Computed properties of Sc3Hf2ZrIr6 (Cmmm)

This crystal was derived from ScHfIr2 (P4/mmm) by replacing 33.3% of the Hf by Zr in an ordered pattern.

r2SCAN: meta-GGA DFT (our DFT code), gave the structure
HSE06: hybrid DFT (our DFT code), relaxed for itself
PBEsol: plane-wave DFT (our DFT code), relaxed for itself
PET-OMat-S: machine-learned potential, relaxed for itself

Computing times, on virtual CPUs of a shared AMD EPYC server
Method | k-points | One run
r2SCAN (our DFT code) | 8×8×5 | 2.3 min on 1 CPU
r2SCAN (VASP) | 8×8×5 | not given
PBEsol (our DFT code) | 8×8×5 | 89 s on 1 CPU
TPSS (VASP) | 8×8×5 | not given
M11-L (VASP) | 8×8×5 | not given
HSE03 (our DFT code) | 8×8×5 | 55 s on 16 CPUs
HSE06 (our DFT code) | 8×8×5 | 42 s on 16 CPUs
PET-OMat-S | n/a | under 1 s on 1 CPU
One run is the wall time to compute the 12-atom cell from scratch, at fixed geometry with those k-points, plus any analysis of its bands, orbitals and charges, which differs between methods.

HSE06 tends to make a metal's bands too wide and its moments too large, so a GGA is often nearer to measurement. The density of states is a broadened average over interpolated bands, and can be 20% or more from the value at the Fermi level itself.

The crystal is orthorhombic, Cmmm (No. 65), with a = 4.424 Å, b = 13.262 Å, c = 6.999 Å. Its sites are Sc 2a (0, 0, 0), 4i (0, 0.3332, 0); Zr 2d (0, 0, 1/2); Hf 4j (0, 0.3331, 1/2); Ir 4l (0, 1/2, 0.251), 8n (0, 0.1672, 0.253).

At 0 K, PBEsol finds no imaginary vibration at the zone centre.

Property | r2SCAN | HSE06 | PBEsol | PET-OMat-S
Formation energy (eV/atom) | −1.040 | −1.120 | −0.923 | −0.969
Volume per atom (Å³) | 17.11 | 17.08 | 16.73 | 17.38
Bulk modulus (GPa) | n/a | n/a | 189 | 168
Density of states within 0.4 eV of E_F (states/eV per atom) | 0.51 | 0.34 | 0.56 | n/a
Shear modulus (GPa) | n/a | n/a | 77 | 67
Debye temperature from elasticity (K) | n/a | n/a | 303 | 284

It has no band gap in r2SCAN. It has none in HSE03 or HSE06 either.